Computed properties of CsMnVCl6 (P312)

The starting structure is a calculated one from the Alexandria database (agm005100311).

Method
We optimised the atoms and lattice with plane-wave PBEsol in our DFT code, keeping the symmetry. We then ran r2SCAN (VASP) on the result. For comparison we relaxed it with the machine-learned potential MACE-MPA-0.

Computing times, on virtual CPUs of a shared AMD EPYC server
Method | k-points | One run
PBEsol (our DFT code) | 6×6×4 | 62 s on 1 CPU
r2SCAN (VASP) | 6×6×4 | not given
v2-sregTM (VASP) | 6×6×4 | not given
MACE-MPA-0 | n/a | under 1 s on 1 CPU
One run is the wall time to compute the 9-atom cell from scratch, at fixed geometry with those k-points, plus any analysis of its bands, orbitals and charges, which differs between methods.

PBEsol often misses the gap of magnetic compounds like this one. The formation energy's elemental references include antiferromagnetic fcc Mn. Bulk CsMnVCl6 was computed with parallel spins. At its relaxed geometry under PBEsol, the lower of two antiparallel starts ends within 15 meV per magnetic atom, so the true order is left open.

Structure
data_CsMnVCl6
_symmetry_space_group_name_H-M 'P312'
_symmetry_Int_Tables_number 149
_cell_length_a 6.316
_cell_length_b 6.316
_cell_length_c 7.726
_cell_angle_alpha 90
_cell_angle_beta 90
_cell_angle_gamma 120
loop_
_atom_site_label
_atom_site_fract_x
_atom_site_fract_y
_atom_site_fract_z
Cl1 0.3749 0.013 0.3237
V1 0.6667 0.3333 0.5
Mn1 0.3333 0.6667 0.5
Cs1 0 0 0

Stability
At 0 K, MACE-MPA-0 finds no imaginary vibration in a supercell of 72 atoms.

Properties
Property | Method and value
Formation energy (eV/atom) | PBEsol gives −1.411, MACE-MPA-0 gives −1.537
Spin moment per atom (μB) | PBEsol gives 0.78, r2SCAN gives 0.78
Volume per atom (Å³) | PBEsol gives 29.66, MACE-MPA-0 gives 32.47
Bulk modulus (GPa) | MACE-MPA-0 gives 17

It has no band gap in PBEsol, and the states at the Fermi level are mainly V d. Local-orbital PBEsol in the program CP2K has no result, as it didn't converge within the allowed steps. r2SCAN-L in the program VASP has no result, as it failed a test of convergence.